Monoclinic Ba6SSe3Te2 from first principles

The starting structure is a calculated one from the Alexandria database (agm004603259).

How was it computed?
Our DFT code relaxed the cell in r2SCAN, with our DFT code's soft PAW datasets, plane waves to 500 eV, Gaussian smearing of 0.02 eV. That geometry also served for the hybrid HSE06 (our DFT code).

Computing times, on virtual CPUs of a shared AMD EPYC server
Method | k-points | One run
r2SCAN (our DFT code) | 6×3×6 | 1.8 min on 2 CPUs
r2SCAN+rVV10 (our DFT code) | 6×3×6 | 61 s on 6 CPUs
MS-PBEl (VASP) | 6×3×6 | not given
PBE0+SOC (our DFT code) | 3×2×3 | 3.3 min on 8 CPUs
HSE06 (our DFT code) | 4×2×4 | 85 s on 4 CPUs
One run is the wall time to compute the 12-atom cell from scratch, at fixed geometry with those k-points, plus any analysis of its bands, orbitals and charges, which differs between methods. Semilocal runs correct the energies, forces and stresses of HSE06 (our DFT code) for a coarse k-mesh, and a single run's time leaves them out.

Spin-orbit coupling is left out of the properties listed below, though the crystal holds Te. The formation energy's elemental references include the S8 molecule. For the thermal conductivity, force constants were fitted to randomly displaced supercells, with k-meshes of their own, for the phonons' Boltzmann equation with three-phonon, four-phonon and isotope scattering. The crystal is perfect, ordered and at its 0 K volume, and conduction and scattering by electrons are left out. With r2SCAN or PBEsol, half of about 90 measured crystals came within a fifth and nine in ten within a factor of 2, not counting the softest and most anharmonic, for which no value is given. Heat that tunnels between modes is added, by Wigner's formula. A random alloy can conduct several times less than an ordered one, and tens of times less if its masses differ widely. A learned potential lacks long-range dipole forces, and is typically 10 to 25% from DFT. The HSE06 k-mesh is coarse, which can put its gap about 0.05 eV off.

Where are the atoms?
data_Ba6SSe3Te2
_symmetry_space_group_name_H-M 'C2/m'
_symmetry_Int_Tables_number 12
_cell_length_a 20.818
_cell_length_b 4.769
_cell_length_c 9.569
_cell_angle_alpha 90
_cell_angle_beta 103.28
_cell_angle_gamma 90
loop_
_atom_site_label
_atom_site_fract_x
_atom_site_fract_y
_atom_site_fract_z
S1 0 0 0.5
Se1 0 0 0
Se2 0.3331 0 0.664
Te1 0.3335 0 0.1676
Ba1 0.162 0 0.0926
Ba2 0.1634 0 0.5714
Ba3 0.503 0 0.2594

What does the calculation predict?
Method | Band gap (eV) | Formation energy (eV/atom) | Volume per atom (Å³) | Mean lattice thermal conductivity at 300 K (W/(m K))
r2SCAN | 2.10 | −2.283 | 38.53 | 2.52
HSE06 | 2.49 | n/a | n/a | n/a

In r2SCAN the gap is indirect; the valence edge is mainly Te p and Se p; the conduction edge is mainly Ba d.

What is known of its stability?
At 0 K, r2SCAN finds no imaginary vibration at the zone centre.